Monoclinic Al3CdBi from first principles

This crystal was derived from In3SnBi (P21/m) by replacing Sn by Cd, then replacing In by Al.

The geometry is from PBEsol (our DFT code, 420 eV cutoff) under symmetry constraints. Values from BEEF-vdW (VASP) follow a separate relaxation.

Computing times, on virtual CPUs of a shared AMD EPYC server
Method | k-points | One run
PBEsol (our DFT code) | 7×6×3 | 33 s on 1 CPU
BEEF-vdW (VASP) | 7×6×3 | not given
r2SCAN (GPAW) | 7×6×3 | not given
One run is the wall time to compute the 10-atom cell from scratch, at fixed geometry with those k-points, plus any analysis of its bands, orbitals and charges, which differs between methods.

An atom moved by 1.0 Å as the cell relaxed, so its bonds may not be those that it was built with. The cell's proportions changed by 42% as it relaxed. A machine-learned potential finds that this structure, once disturbed, distorts and gains at least 11 meV per atom. PBEsol: This metal's shear constants change too much with the k-mesh or smearing to give. BEEF-vdW is a GGA with nonlocal correlation for dispersion forces, fitted with surface chemistry in mind. The density of states is a broadened average over interpolated bands, and can be 20% or more from the value at the Fermi level itself.

The crystal is monoclinic (P21/m). Its primitive cell in fractional coordinates:
a, b, c = 4.061, 4.069, 13.191 Å; α, β, γ = 90°, 107.34°, 90°
Al 0.9193 0.25 0.1624
Al 0.0807 0.75 0.8376
Al 0.5729 0.25 0.3167
Al 0.4271 0.75 0.6833
Al 0.9276 0.25 0.684
Al 0.0724 0.75 0.316
Cd 0.2604 0.25 0.5112
Cd 0.7396 0.75 0.4888
Bi 0.6558 0.25 0.9091
Bi 0.3442 0.75 0.0909

Formation energy (eV/atom): PBEsol gives 0.147
Volume per atom (Å³): PBEsol gives 20.80, BEEF-vdW gives 21.97
Bulk modulus (GPa): PBEsol gives 64
Density of states at E_F (states/eV per atom): PBEsol gives 0.45, BEEF-vdW gives 0.48

It has no band gap in PBEsol. Local-orbital LDA in the program SIESTA has no result, as its relaxation didn't settle in 14 steps. r2SCAN in our DFT code has no result, as its relaxation didn't settle in 14 steps.

At 0 K, PBEsol finds no imaginary vibration at the zone centre. In PBEsol it is unstable against its elements.